Relaxed structures: Au7In2Ga2

Biaxial strain was applied to Au7In2Ga2 in the (001) plane. Positive strain is tensile. Indices refer to the conventional cell of the ordered crystal (C2/m). The atoms and the rest of the lattice relaxed, so that the only stress is the imposed one.

Au7In2Ga2 (C2/m), relaxed in HSE06:
{"group": "C2/m", "cell": {"a": 12.121, "b": 8.928, "c": 4.272, "beta": 107.96}, "sites": [["Au", "2a", 0, 0, 0], ["Au", "4i", 0.0858, 0.5, 0.3439], ["Au", "8j", 0.1713, 0.2211, 0.175], ["Ga", "4i", 0.2167, 0.5, 0.9708], ["In", "4h", 0, 0.2169, 0.5]]}

Au7In2Ga2 (C2/m), -0.5% biaxial strain in the (001) plane, relaxed in PBEsol:
{"group": "C2/m", "cell": {"a": 11.966, "b": 8.818, "c": 4.255, "beta": 108.56}, "sites": [["Au", "2a", 0, 0, 0], ["Au", "4i", 0.0833, 0.5, 0.3355], ["Au", "8j", 0.1721, 0.2213, 0.1766], ["Ga", "4i", 0.2125, 0.5, 0.9577], ["In", "4h", 0, 0.2145, 0.5]]}

Au7In2Ga2 (C2/m), -0.5% biaxial strain in the (001) plane, relaxed in HSE06:
{"group": "C2/m", "cell": {"a": 12.066, "b": 8.882, "c": 4.304, "beta": 108.08}, "sites": [["Au", "2a", 0, 0, 0], ["Au", "4i", 0.0851, 0.5, 0.3429], ["Au", "8j", 0.1718, 0.2212, 0.1761], ["Ga", "4i", 0.2148, 0.5, 0.9675], ["In", "4h", 0, 0.2154, 0.5]]}

Au7In2Ga2 (C2/m), -1% biaxial strain in the (001) plane, relaxed in PBEsol:
{"group": "C2/m", "cell": {"a": 11.907, "b": 8.774, "c": 4.292, "beta": 108.68}, "sites": [["Au", "2a", 0, 0, 0], ["Au", "4i", 0.0826, 0.5, 0.3344], ["Au", "8j", 0.1728, 0.2213, 0.1779], ["Ga", "4i", 0.2103, 0.5, 0.954], ["In", "4h", 0, 0.2127, 0.5]]}

Au7In2Ga2 (C2/m), -1% biaxial strain in the (001) plane, relaxed in HSE06:
{"group": "C2/m", "cell": {"a": 12.006, "b": 8.837, "c": 4.341, "beta": 108.24}, "sites": [["Au", "2a", 0, 0, 0], ["Au", "4i", 0.0844, 0.5, 0.3413], ["Au", "8j", 0.1725, 0.2211, 0.1774], ["Ga", "4i", 0.2124, 0.5, 0.9633], ["In", "4h", 0, 0.2137, 0.5]]}

Au7In2Ga2 (C2/m), -1.5% biaxial strain in the (001) plane, relaxed in PBEsol:
{"group": "C2/m", "cell": {"a": 11.844, "b": 8.729, "c": 4.337, "beta": 108.9}, "sites": [["Au", "2a", 0, 0, 0], ["Au", "4i", 0.0818, 0.5, 0.3333], ["Au", "8j", 0.1736, 0.2214, 0.1794], ["Ga", "4i", 0.2077, 0.5, 0.9506], ["In", "4h", 0, 0.2107, 0.5]]}

Au7In2Ga2 (C2/m), -1.5% biaxial strain in the (001) plane, relaxed in HSE06:
{"group": "C2/m", "cell": {"a": 11.942, "b": 8.793, "c": 4.383, "beta": 108.44}, "sites": [["Au", "2a", 0, 0, 0], ["Au", "4i", 0.0838, 0.5, 0.3411], ["Au", "8j", 0.1733, 0.2212, 0.179], ["Ga", "4i", 0.2103, 0.5, 0.961], ["In", "4h", 0, 0.2118, 0.5]]}

Au7In2Ga2 (C2/m), -1.5% biaxial strain in the (001) plane, other dimensions held, relaxed in PBEsol:
{"group": "C2/m", "cell": {"a": 11.846, "b": 8.729, "c": 4.214, "beta": 108.15}, "sites": [["Au", "2a", 0, 0, 0], ["Au", "4i", 0.0832, 0.5, 0.3357], ["Au", "8j", 0.1722, 0.2213, 0.1785], ["Ga", "4i", 0.2132, 0.5, 0.9588], ["In", "4h", 0, 0.2137, 0.5]]}

Au7In2Ga2 (C2/m), -1.5% biaxial strain in the (001) plane, other dimensions held, relaxed in HSE06:
{"group": "C2/m", "cell": {"a": 11.945, "b": 8.793, "c": 4.265, "beta": 107.72}, "sites": [["Au", "2a", 0, 0, 0], ["Au", "4i", 0.085, 0.5, 0.3428], ["Au", "8j", 0.172, 0.2212, 0.1783], ["Ga", "4i", 0.2154, 0.5, 0.9685], ["In", "4h", 0, 0.2144, 0.5]]}
